Relaxed structures: HfTa2C3

In HfTa2C3, one Ta atom in 10 was replaced by V, Zr or Nb. All runs used one cell of 30 atoms, in which the atoms and the lattice relaxed.

V substituting for Ta in HfTa2C3 (C2/m), 1 in 10, relaxed in r2SCAN:
30
Lattice="4.7713 -2.2525 -4.7709 -4.7713 2.2525 -4.7709 6.3607 4.5029 0" pbc="T T T"
Hf 0.004 0.012 -9.528
C 3.167 2.251 -9.531
Ta 4.741 2.24 -7.965
V 1.59 2.252 -7.969
C 1.595 0.008 -7.91
C 4.77 4.503 -7.918
Ta 0.003 0.021 -6.362
Ta 3.16 0.026 -6.358
C 0.011 2.251 -6.41
C 3.169 2.252 -6.41
C 6.362 2.25 -6.395
Ta 3.177 4.483 -6.362
C 1.593 -0.001 -4.773
C 4.784 0 -4.76
Hf 4.787 2.238 -4.765
Hf 7.947 2.239 -4.757
Hf -1.607 2.265 -4.765
Hf 1.59 2.252 -4.794
C 1.587 4.504 -4.773
C 4.77 4.503 -4.772
Ta 0.002 0.014 -3.192
Ta 3.21 0.011 -3.194
Ta 3.178 4.49 -3.192
C -0.002 2.247 -3.146
C 6.356 2.242 -3.139
C 3.182 2.257 -3.146
C 1.589 0.001 -1.624
Ta 4.791 2.224 -1.588
C 4.77 4.503 -1.627
Ta 1.59 2.252 -1.544

V substituting for Ta in HfTa2C3 (C2/m), 1 in 10, relaxed in PBE:
30
Lattice="4.7843 -2.2586 -4.7847 -4.7843 2.2586 -4.7847 6.378 4.5147 0" pbc="T T T"
Hf 0.005 0.011 -9.556
C 3.174 2.256 -9.556
Ta 4.756 2.248 -7.987
V 1.594 2.258 -7.991
C 1.601 0.014 -7.933
C 4.783 4.515 -7.94
Ta 0.004 0.018 -6.38
Ta 3.172 0.022 -6.376
C 0.014 2.258 -6.432
C 3.174 2.257 -6.432
C 6.379 2.257 -6.414
Ta 3.185 4.498 -6.38
C 1.598 -0.001 -4.786
C 4.799 0 -4.772
Hf 4.797 2.245 -4.78
Hf 7.968 2.245 -4.771
Hf -1.608 2.27 -4.78
Hf 1.594 2.258 -4.807
C 1.591 4.516 -4.786
C 4.783 4.515 -4.787
Ta 0.002 0.011 -3.201
Ta 3.217 0.009 -3.203
C -0.001 2.253 -3.155
C 3.19 2.263 -3.155
Ta 3.187 4.505 -3.201
C 6.372 2.243 -3.148
C 1.594 0 -1.629
Ta 4.801 2.235 -1.591
Ta 1.594 2.258 -1.553
C 4.783 4.515 -1.631

Zr substituting for Ta in HfTa2C3 (C2/m), 1 in 10, relaxed in r2SCAN:
30
Lattice="4.8046 -2.267 -4.8046 -4.8046 2.267 -4.8046 6.4035 4.5283 0" pbc="T T T"
C 1.588 -0.053 -7.969
Zr 1.6 2.265 -8.019
Ta 4.81 2.256 -8.022
C 4.802 4.529 -7.971
Ta 3.196 -0.002 -6.397
C -0.037 2.263 -6.413
C 3.238 2.266 -6.413
C 6.407 2.263 -6.443
Ta 3.206 4.531 -6.39
Ta 6.398 4.526 -6.39
C 1.601 0 -4.803
C 4.77 -0.003 -4.839
Hf -1.612 2.261 -4.798
Hf 1.6 2.265 -4.803
Hf 4.813 2.268 -4.798
Hf 8.012 2.267 -4.806
C 1.6 4.53 -4.803
C 4.802 4.529 -4.801
Ta 0.002 0.016 -3.215
Ta 3.196 0.007 -3.217
C -0.001 2.271 -3.169
C 3.202 2.258 -3.169
C 6.417 2.315 -3.165
Ta 3.199 4.513 -3.215
C 1.599 -0.001 -1.639
Ta 1.6 2.265 -1.596
Ta 4.809 2.265 -1.592
C 4.802 4.529 -1.64
C 3.235 2.265 -0.035
Hf 6.398 4.524 -0.002

Zr substituting for Ta in HfTa2C3 (C2/m), 1 in 10, relaxed in PBE:
30
Lattice="4.8166 -2.2729 -4.8176 -4.8166 2.2729 -4.8176 6.4195 4.5401 0" pbc="T T T"
C 1.593 -0.051 -7.99
Zr 1.604 2.271 -8.041
Ta 4.821 2.263 -8.043
C 4.814 4.541 -7.992
C 6.423 2.269 -6.461
Ta 3.204 -0.001 -6.416
C -0.035 2.27 -6.432
C 3.244 2.272 -6.432
Ta 3.214 4.542 -6.409
Ta 6.415 4.539 -6.409
C 4.784 -0.003 -4.851
C 1.604 0 -4.816
Hf -1.617 2.267 -4.811
Hf 1.604 2.271 -4.816
Hf 4.826 2.274 -4.811
Hf 8.031 2.273 -4.82
C 1.604 4.541 -4.816
C 4.814 4.541 -4.813
Ta 0.002 0.016 -3.222
Ta 3.205 0.006 -3.225
C -0.002 2.277 -3.177
C 3.211 2.264 -3.177
C 6.433 2.319 -3.173
Ta 3.207 4.525 -3.222
C 1.603 -0.001 -1.643
Ta 1.604 2.271 -1.6
Ta 4.822 2.27 -1.598
C 4.814 4.541 -1.646
C 3.241 2.271 -0.033
Hf 6.414 4.536 -0.002

Nb substituting for Ta in HfTa2C3 (C2/m), 1 in 10, relaxed in r2SCAN:
30
Lattice="4.7896 -2.2597 -4.7885 -4.7896 2.2597 -4.7885 6.3845 4.5161 0" pbc="T T T"
Nb 1.596 2.258 -7.996
Ta 4.782 2.255 -7.994
C 1.595 -0.021 -7.945
C 4.788 4.516 -7.947
Ta -0.001 0.008 -6.375
Ta 3.188 0.011 -6.372
C -0.012 2.257 -6.408
C 3.204 2.259 -6.408
C 6.386 2.257 -6.419
Ta 3.193 4.509 -6.375
Hf 4.788 -2.258 -4.787
C 1.596 0 -4.79
C 4.777 -0.002 -4.801
Hf -1.603 2.262 -4.786
Hf 1.596 2.258 -4.792
Hf 4.795 2.255 -4.786
Hf 7.983 2.256 -4.787
C 1.596 4.516 -4.79
C 4.788 4.516 -4.788
Ta 0 0.004 -3.204
Ta 3.199 0.003 -3.205
C -0.001 2.259 -3.158
C 3.193 2.258 -3.158
C 6.386 2.278 -3.156
Ta 3.192 4.513 -3.204
C 1.595 0 -1.631
Ta 4.794 2.246 -1.584
Ta 1.596 2.258 -1.575
C 4.788 4.516 -1.633
C 3.205 2.259 -0.013

Nb substituting for Ta in HfTa2C3 (C2/m), 1 in 10, relaxed in PBE:
30
Lattice="4.802 -2.2655 -4.8018 -4.802 2.2655 -4.8018 6.4014 4.5283 0" pbc="T T T"
C 1.6 -0.017 -7.966
Nb 1.6 2.264 -8.017
Ta 4.794 2.261 -8.015
C 4.801 4.529 -7.968
Ta -0.001 0.007 -6.394
Ta 3.196 0.009 -6.392
C -0.01 2.264 -6.429
C 3.211 2.265 -6.429
C 6.403 2.263 -6.438
Ta 3.201 4.522 -6.394
Hf 4.801 -2.264 -4.8
C 1.6 0 -4.803
C 4.791 -0.001 -4.813
Hf -1.607 2.268 -4.8
Hf 1.6 2.264 -4.806
Hf 4.807 2.261 -4.8
Hf 8.003 2.262 -4.8
C 1.6 4.529 -4.803
C 4.801 4.529 -4.801
Ta 0 0.004 -3.212
Ta 3.208 0.002 -3.213
C -0.001 2.265 -3.165
C 3.201 2.264 -3.165
C 6.403 2.281 -3.164
Ta 3.2 4.525 -3.212
C 1.599 0 -1.636
Ta 1.6 2.264 -1.581
Ta 4.807 2.254 -1.59
C 4.801 4.529 -1.638
C 3.211 2.265 -0.011
